Relaxed structures: MgPt4Pd4

One point defect at a time was put into MgPt4Pd4: Pt-on-Pd antisite; Pt vacancy. The perfect cell has 27 atoms. Its lattice was held, and the atoms relaxed.

A neutral Pt-on-Pd antisite in MgPt4Pd4 (I4/mmm), 27-atom cell, relaxed in r2SCAN (VASP):
{"group": "Fmm2", "cell": {"a": 11.567, "b": 11.878, "c": 11.878}, "sites": [["Mg", "4a", 0, 0, 0.0001], ["Mg", "8d", 0.1665, 0, 0.4999], ["Pd", "4a", 0, 0, 0.3341], ["Pd", "8c", 0, 0.1653, 0.4996], ["Pd", "8d", 0.1663, 0, 0.1653], ["Pd", "8d", 0.1675, 0, 0.8352], ["Pd", "16e", 0.1668, 0.1655, 0.0002], ["Pt", "4a", 0, 0, 0.6657], ["Pt", "8c", 0, 0.1657, 0.8339], ["Pt", "8c", 0, 0.1659, 0.166], ["Pt", "16e", 0.1665, 0.1665, 0.3337], ["Pt", "16e", 0.1669, 0.1658, 0.6662]]}

A neutral Pt-on-Pd antisite in MgPt4Pd4 (I4/mmm), 27-atom cell, relaxed in PBEsol (VASP):
{"group": "Fmm2", "cell": {"a": 11.522, "b": 11.771, "c": 11.771}, "sites": [["Mg", "4a", 0, 0, 0.0001], ["Mg", "8d", 0.1668, 0, 0.4997], ["Pd", "4a", 0, 0, 0.3336], ["Pd", "8c", 0, 0.1656, 0.4997], ["Pd", "8d", 0.1663, 0, 0.1659], ["Pd", "8d", 0.1674, 0, 0.8346], ["Pd", "16e", 0.1667, 0.1662, 0.0001], ["Pt", "4a", 0, 0, 0.6666], ["Pt", "8c", 0, 0.1661, 0.1662], ["Pt", "8c", 0, 0.1661, 0.8338], ["Pt", "16e", 0.1665, 0.1666, 0.3336], ["Pt", "16e", 0.1669, 0.166, 0.6663]]}

A neutral Pt vacancy in MgPt4Pd4 (I4/mmm), 27-atom cell, relaxed in r2SCAN (VASP):
{"group": "Imm2", "cell": {"a": 8.399, "b": 11.567, "c": 8.399}, "sites": [["Mg", "2a", 0, 0, 0.0015], ["Mg", "4d", 0, 0.3337, 0.0001], ["Pd", "4c", 0.1671, 0.5, 0.1652], ["Pd", "4c", 0.1716, 0.5, 0.8359], ["Pd", "8e", 0.1628, 0.1655, 0.1686], ["Pd", "8e", 0.165, 0.1663, 0.8344], ["Pt", "2a", 0, 0, 0.6553], ["Pt", "4c", 0.1688, 0.5, 0.5028], ["Pt", "4d", 0, 0.3329, 0.3335], ["Pt", "4d", 0, 0.3343, 0.6685], ["Pt", "8e", 0.1648, 0.1653, 0.4967]]}

A neutral Pt vacancy in MgPt4Pd4 (I4/mmm), 27-atom cell, relaxed in PBEsol (VASP):
{"group": "Imm2", "cell": {"a": 8.323, "b": 11.522, "c": 8.323}, "sites": [["Mg", "2a", 0, 0, 0.0049], ["Mg", "4d", 0, 0.3337, 0.9997], ["Pd", "4c", 0.1676, 0.5, 0.1655], ["Pd", "4c", 0.1722, 0.5, 0.8348], ["Pd", "8e", 0.1642, 0.1662, 0.169], ["Pd", "8e", 0.1655, 0.166, 0.8338], ["Pt", "2a", 0, 0, 0.656], ["Pt", "4c", 0.1682, 0.5, 0.5026], ["Pt", "4d", 0, 0.3329, 0.3338], ["Pt", "4d", 0, 0.334, 0.668], ["Pt", "8e", 0.1642, 0.1651, 0.4966]]}
